Relaxed structures: Ga3AsSb2

In Ga3AsSb2, every As atom was replaced by N or P. Each began in the structure of Ga3AsSb2, and the atoms and the lattice relaxed within its symmetry.

Ga3NSb2 (P3m1), unstable to distortion according to a learned potential, relaxed in PBE (VASP):
{"group": "P3m1", "cell": {"a": 4.043, "c": 10.081}, "sites": [["Ga", "1a", 0, 0, 0.0523], ["Ga", "1b", "1/3", "2/3", 0.2895], ["Ga", "1c", "2/3", "1/3", 0.6706], ["N", "1a", 0, 0, 0.2441], ["Sb", "1b", "1/3", "2/3", 0.5603], ["Sb", "1c", "2/3", "1/3", 0.9332]]}

Ga3PSb2 (P3m1), relaxed in PBE (VASP):
{"group": "P3m1", "cell": {"a": 4.237, "c": 10.385}, "sites": [["Ga", "1a", 0, 0, 0.0191], ["Ga", "1b", "1/3", "2/3", 0.3149], ["Ga", "1c", "2/3", "1/3", 0.6677], ["P", "1a", 0, 0, 0.2488], ["Sb", "1b", "1/3", "2/3", 0.5744], ["Sb", "1c", "2/3", "1/3", 0.925]]}

Ga3PSb2 (P3m1), held on the lattice of Ga3AsSb2, relaxed in PBE (VASP):
{"group": "P3m1", "cell": {"a": 4.292, "c": 10.515}, "sites": [["Ga", "1a", 0, 0, 0.0189], ["Ga", "1b", "1/3", "2/3", 0.3152], ["Ga", "1c", "2/3", "1/3", 0.6677], ["P", "1a", 0, 0, 0.248], ["Sb", "1b", "1/3", "2/3", 0.575], ["Sb", "1c", "2/3", "1/3", 0.9253]]}
